Relaxed structures: Ag2CuAl9

Biaxial strain was applied to Ag2CuAl9 in the (001) plane. Positive strain is tensile. The atoms and the rest of the lattice relaxed, so that the only stress is the imposed one.

Ag2CuAl9 (P4/mmm), relaxed in PBE (VASP):
{"group": "P4/mmm", "cell": {"a": 4.025, "c": 12.106}, "sites": [["Ag", "2g", 0, 0, 0.3285], ["Al", "1c", 0.5, 0.5, 0], ["Al", "2e", 0, 0.5, 0.5], ["Al", "2h", 0.5, 0.5, 0.33], ["Al", "4i", 0, 0.5, 0.1586], ["Cu", "1a", 0, 0, 0]]}

Ag2CuAl9 (P4/mmm), +0.8% biaxial strain in the (001) plane, relaxed in r2SCAN (VASP):
{"group": "P4/mmm", "cell": {"a": 4.017, "c": 11.892}, "sites": [["Ag", "2g", 0, 0, 0.3287], ["Al", "1c", 0.5, 0.5, 0], ["Al", "2e", 0, 0.5, 0.5], ["Al", "2h", 0.5, 0.5, 0.3294], ["Al", "4i", 0, 0.5, 0.1579], ["Cu", "1a", 0, 0, 0]]}

Ag2CuAl9 (P4/mmm), +0.8% biaxial strain in the (001) plane, relaxed in PBEsol (GPAW):
{"group": "P4/mmm", "cell": {"a": 4.021, "c": 11.918}, "sites": [["Ag", "2g", 0, 0, 0.3287], ["Al", "1c", 0.5, 0.5, 0], ["Al", "2e", 0, 0.5, 0.5], ["Al", "2h", 0.5, 0.5, 0.3297], ["Al", "4i", 0, 0.5, 0.1586], ["Cu", "1a", 0, 0, 0]]}

Ag2CuAl9 (P4/mmm), +1.6% biaxial strain in the (001) plane, relaxed in r2SCAN (VASP):
{"group": "P4/mmm", "cell": {"a": 4.049, "c": 11.804}, "sites": [["Ag", "2g", 0, 0, 0.3286], ["Al", "1c", 0.5, 0.5, 0], ["Al", "2e", 0, 0.5, 0.5], ["Al", "2h", 0.5, 0.5, 0.3289], ["Al", "4i", 0, 0.5, 0.1572], ["Cu", "1a", 0, 0, 0]]}

Ag2CuAl9 (P4/mmm), +1.6% biaxial strain in the (001) plane, relaxed in PBEsol (GPAW):
{"group": "P4/mmm", "cell": {"a": 4.053, "c": 11.818}, "sites": [["Ag", "2g", 0, 0, 0.3286], ["Al", "1c", 0.5, 0.5, 0], ["Al", "2e", 0, 0.5, 0.5], ["Al", "2h", 0.5, 0.5, 0.3291], ["Al", "4i", 0, 0.5, 0.1579], ["Cu", "1a", 0, 0, 0]]}

Ag2CuAl9 (P4/mmm), +2.4% biaxial strain in the (001) plane, relaxed in r2SCAN (VASP):
{"group": "P4/mmm", "cell": {"a": 4.081, "c": 11.757}, "sites": [["Ag", "2g", 0, 0, 0.3284], ["Al", "1c", 0.5, 0.5, 0], ["Al", "2e", 0, 0.5, 0.5], ["Al", "2h", 0.5, 0.5, 0.3285], ["Al", "4i", 0, 0.5, 0.1568], ["Cu", "1a", 0, 0, 0]]}

Ag2CuAl9 (P4/mmm), +2.4% biaxial strain in the (001) plane, relaxed in PBEsol (GPAW):
{"group": "P4/mmm", "cell": {"a": 4.084, "c": 11.776}, "sites": [["Ag", "2g", 0, 0, 0.3286], ["Al", "1c", 0.5, 0.5, 0], ["Al", "2e", 0, 0.5, 0.5], ["Al", "2h", 0.5, 0.5, 0.3288], ["Al", "4i", 0, 0.5, 0.1576], ["Cu", "1a", 0, 0, 0]]}

Ag2CuAl9 (P4/mmm), +2.4% biaxial strain in the (001) plane, relaxed in PBE (VASP):
{"group": "P4/mmm", "cell": {"a": 4.122, "c": 11.886}, "sites": [["Ag", "2g", 0, 0, 0.3284], ["Al", "1c", 0.5, 0.5, 0], ["Al", "2e", 0, 0.5, 0.5], ["Al", "2h", 0.5, 0.5, 0.3282], ["Al", "4i", 0, 0.5, 0.1568], ["Cu", "1a", 0, 0, 0]]}

Ag2CuAl9 (P4/mmm), +2.4% biaxial strain in the (001) plane, other dimensions held, relaxed in r2SCAN (VASP):
{"group": "P4/mmm", "cell": {"a": 4.081, "c": 11.972}, "sites": [["Ag", "2g", 0, 0, 0.3285], ["Al", "1c", 0.5, 0.5, 0], ["Al", "2e", 0, 0.5, 0.5], ["Al", "2h", 0.5, 0.5, 0.329], ["Al", "4i", 0, 0.5, 0.1573], ["Cu", "1a", 0, 0, 0]]}

Ag2CuAl9 (P4/mmm), +2.4% biaxial strain in the (001) plane, other dimensions held, relaxed in PBEsol (GPAW):
{"group": "P4/mmm", "cell": {"a": 4.084, "c": 12.0}, "sites": [["Ag", "2g", 0, 0, 0.3285], ["Al", "1c", 0.5, 0.5, 0], ["Al", "2e", 0, 0.5, 0.5], ["Al", "2h", 0.5, 0.5, 0.3292], ["Al", "4i", 0, 0.5, 0.158], ["Cu", "1a", 0, 0, 0]]}
